Crystal record: InAl3As2SbP (Pm)

InAl3As2SbP was modelled from InGa3As2Sb2 (Amm2; itself made from GaSb by substitution) by replacing 50% of the Sb by P in an ordered pattern, then replacing Ga by Al.

How was it computed?
Our DFT code relaxed the cell in r2SCAN, with our DFT code's soft PAW datasets, plane waves to 500 eV, Gaussian smearing of 0.1 eV. A copy was also relaxed with the hybrid HSE06 (our DFT code) and PBEsol (our DFT code).

Computing times, on virtual CPUs of a shared AMD EPYC server
Method | k-points | One run
r2SCAN (our DFT code) | 10×6×6 | 3.5 min on 1 CPU
PBEsol (our DFT code) | 10×6×6 | 2.3 min on 1 CPU
r2SCAN+rVV10 (VASP) | 10×6×6 | not given
TASK (VASP) | 10×6×6 | not given
HISS (our DFT code) | 10×6×6 | 2.1 min on 8 CPUs
HSE06 (our DFT code) | 10×6×6 | 1.9 min on 8 CPUs
One run is the wall time to compute the 8-atom cell from scratch, at fixed geometry with those k-points, plus any analysis of its bands, orbitals and charges, which differs between methods.

Spin-orbit coupling is left out of the properties listed below, though the crystal holds Sb. The formation energy's elemental references include orthorhombic P.

What does the calculation predict?
Method | Band gap (eV) | Formation energy (eV/atom) | Volume per atom (Å³) | Bulk modulus (GPa)
r2SCAN | 1.00 | −0.453 | 25.11 | n/a
HSE06 | 1.24 | −0.445 | 25.08 | n/a
PBEsol | 0.51 | −0.283 | 24.92 | 64

In r2SCAN the gap is direct; the valence edge is mainly Sb p and As p. TASK in the program VASP disagrees on the band gap, giving 1.70 eV. The hybrid HISS in our DFT code disagrees on the band gap, giving 1.62 eV. The tight-binding model GFN1-xTB has no result, as it failed a test of convergence.

What is known of its stability?
At 0 K, r2SCAN finds no imaginary vibration at the zone centre.

Where are the atoms?
The crystal is monoclinic (Pm). Its primitive cell in fractional coordinates:
a, b, c = 4.136, 7.197, 7.158 Å; α, β, γ = 70.51°, 90°, 90°
Al 0 0.5046 0.0065
Al 0.5 0.5174 0.4871
Al 0 0.9867 0.4915
As 0 0.6232 0.6254
As 0 0.1379 0.1339
In 0.5 0.9886 0.0151
P 0.5 0.6104 0.1296
Sb 0.5 0.1313 0.6108